Relaxed structures: Sr2HfTiO6

In Sr2HfTiO6, a fraction x of the Sr atoms was replaced by Pb. Every composition used one cell of 10 atoms with 2 of these sites, and the atoms and the lattice relaxed.

SrPbHfTiO6 (I-4), relaxed in PBEsol (VASP):
{"group": "I-4", "cell": {"a": 5.619, "c": 8.062}, "sites": [["Hf", "2a", 0, 0, 0], ["O", "4e", 0, 0, 0.256], ["O", "8g", 0.2036, 0.7165, 0.5018], ["Pb", "2c", 0, 0.5, 0.25], ["Sr", "2d", 0, 0.5, 0.75], ["Ti", "2b", 0, 0, 0.5]]}
